Relaxed structures: PdSe2

The amount of Co in PdSe2 was varied, by putting it in place of one Pd atom in cells of 24 and 12 atoms. In each cell the atoms and the lattice relaxed.

PdSe2 (Pa-3), relaxed in rev-vdW-DF2 (VASP):
{"group": "Pa-3", "cell": {"a": 6.226}, "sites": [["Pd", "4b", 0, 0, 0.5], ["Se", "8c", 0.1144, 0.1144, 0.1144]]}

Co substituting for Pd in PdSe2 (Pa-3), 12.5% Co, relaxed in rev-vdW-DF2 (VASP):
{"group": "R-3", "cell": {"a": 8.715, "c": 21.447}, "sites": [["Co", "3b", 0, 0, 0.5], ["Pd", "3a", 0, 0, 0], ["Pd", "9d", 0, 0.5, 0.5], ["Pd", "9e", 0, 0.5, 0], ["Se", "6c", 0, 0, 0.1917], ["Se", "6c", 0, 0, 0.307], ["Se", "18f", 0.0114, 0.7541, 0.0639], ["Se", "18f", 0.0122, 0.7713, 0.5602]]}

Co substituting for Pd in PdSe2 (Pa-3), 25% Co, relaxed in rev-vdW-DF2 (VASP):
12
Lattice="0.0192 -0.0186 -6.1104 0.0191 -6.1101 -0.0186 -6.1114 0.0193 0.0194" pbc="T T T"
Se -0.688 -2.357 -5.403
Se -2.341 -5.425 -5.267
Se -5.23 -5.423 -3.748
Se -3.73 -2.203 -3.732
Pd 0.019 -3.064 -3.064
Co -3.046 0 -3.045
Se -2.343 -3.907 -2.378
Se -0.843 -0.686 -2.361
Se -3.732 -0.684 -0.843
Se -5.385 -3.752 -0.706
Pd -3.046 -3.045 0
Pd 0 0 0
